Relaxed structures: Cu2SiS3

Biaxial strain was applied to Cu2SiS3 in the (001) plane. Positive strain is tensile. The atoms and the rest of the lattice relaxed, so that the only stress is the imposed one.

Cu2SiS3 (Cc), -1.5% biaxial strain in the (001) plane, relaxed in r2SCAN:
{"group": "Cc", "cell": {"a": 6.213, "b": 10.936, "c": 6.34, "beta": 107.91}, "sites": [["Cu", "4a", 0.0004, 0.256, 0.5059], ["Cu", "4a", 0.4981, 0.4126, 0.5036], ["S", "4a", 0.1106, 0.4237, 0.3503], ["S", "4a", 0.1166, 0.2601, 0.8795], ["S", "4a", 0.1235, 0.0843, 0.3803], ["Si", "4a", 0.4767, 0.0844, 0.478]]}

Cu2SiS3 (Cc), +1.5% biaxial strain in the (001) plane, relaxed in r2SCAN:
{"group": "Cc", "cell": {"a": 6.402, "b": 11.27, "c": 6.244, "beta": 108.73}, "sites": [["Cu", "4a", 0.4957, 0.2461, 0.9981], ["Cu", "4a", 0.4984, 0.4127, 0.4955], ["S", "4a", 0.1115, 0.4249, 0.3576], ["S", "4a", 0.1149, 0.2623, 0.8833], ["S", "4a", 0.1291, 0.0842, 0.3838], ["Si", "4a", 0.4762, 0.0852, 0.4793]]}

Cu2SiS3 (Cc), +3% biaxial strain in the (001) plane, relaxed in r2SCAN:
{"group": "Cc", "cell": {"a": 6.497, "b": 11.436, "c": 6.202, "beta": 109.13}, "sites": [["Cu", "4a", 0.4938, 0.2477, 0.9956], ["Cu", "4a", 0.4989, 0.4126, 0.4924], ["S", "4a", 0.1115, 0.4254, 0.36], ["S", "4a", 0.1142, 0.2636, 0.885], ["S", "4a", 0.1316, 0.0841, 0.385], ["Si", "4a", 0.4758, 0.0854, 0.4795]]}

Cu2SiS3 (Cc), +3% biaxial strain in the (001) plane, other dimensions held, relaxed in r2SCAN:
{"group": "Cc", "cell": {"a": 6.497, "b": 11.436, "c": 6.308, "beta": 108.84}, "sites": [["Cu", "4a", 0.0015, 0.0876, 0.9956], ["Cu", "4a", 0.4944, 0.248, 0.9989], ["S", "4a", 0.1098, 0.4252, 0.3567], ["S", "4a", 0.1134, 0.2638, 0.8836], ["S", "4a", 0.1311, 0.084, 0.3837], ["Si", "4a", 0.4757, 0.0849, 0.4791]]}
